Crystal record: KLaSe2 (P-3m1)

This crystal was built from NaLaSe2 (P-3m1) by replacing Na by K.

How was it computed?
The geometry is from r2SCAN (VASP, 520 eV cutoff) under symmetry constraints. Single-point runs followed with G0W0@HSE06 (VASP).

Computing times, on virtual CPUs of a shared Intel Xeon server
Method | k-points | One run
r2SCAN (VASP) | 8×8×4 | 2 min on 1 CPU
mBJ (VASP) | 8×8×4 | 4.1 min on 1 CPU
LMBJ (VASP) | 8×8×4 | 11 min on 1 CPU
B3LYP (VASP) | 4×4×2 | 3.2 min on 1 CPU
HSE06 (VASP) | 4×4×2 | 2.8 min on 1 CPU
G0W0@HSE06 (VASP) | 4×4×2 | 6.4 min on 16 CPUs
evGW@r2SCAN (VASP) | 4×4×2 | 5.5 min on 16 CPUs
G0W0+BSE (VASP) | 8×8×4 | 27 min on 16 CPUs
One run is the wall time to compute the 4-atom cell from scratch, at fixed geometry with those k-points, plus any analysis of its bands, orbitals and charges, which differs between methods. The time of a method with +BSE in its name includes its semilocal bands and screening, but not the run whose gap it borrows.

The G0W0@HSE06 gap is rough, as its basis and k-mesh aren't fully converged. For the thermal conductivity, force constants were fitted to randomly displaced supercells, with k-meshes of their own, for the phonons' Boltzmann equation with three-phonon, four-phonon and isotope scattering. The crystal is perfect, ordered and at its 0 K volume, and conduction and scattering by electrons are left out. With r2SCAN or PBEsol, half of about 90 measured crystals came within a fifth and nine in ten within a factor of 2, not counting the softest and most anharmonic, for which no value is given. Where no program gave Born charges under r2SCAN, PBEsol's were used, which in eleven tests changed a value by up to 4%. A learned potential lacks long-range dipole forces, and is typically 10 to 25% from DFT.

Where are the atoms?
{"space_group": "P-3m1 (No. 164)", "abc_angstrom": [4.383, 4.383, 7.938], "angles": [90, 90, 120], "sites": [["K", "1a", 0, 0, 0], ["Se", "2d", 0.3333, 0.6667, 0.2891], ["La", "1b", 0, 0, 0.5]]}

What is known of its stability?
At 0 K, r2SCAN finds no imaginary vibration at the zone centre.

What does the calculation predict?
Property | r2SCAN | G0W0@HSE06
Band gap (eV) | 2.71 | 3.72
Formation energy (eV/atom) | −2.059 | n/a
Volume per atom (Å³) | 33.02 | n/a
Mean lattice thermal conductivity at 300 K (W/(m K)) | 3.08 | n/a

In r2SCAN the gap is indirect; the valence edge is mainly Se p; the conduction edge is mainly La d. evGW@r2SCAN tends to overestimate gaps. The self-consistent evGW@r2SCAN in the program VASP gives a band gap of 4.12 eV. The machine-learned potential PET-OMAD-S disagrees on the mean lattice thermal conductivity at 300 K, giving 1.58 W/(m K). LDA in the program GPAW has no result, as it didn't converge within the allowed steps.

What has been measured?
A sample of this composition has been made, with a cell that fits R-3m (Sanjeewa et al., 2022).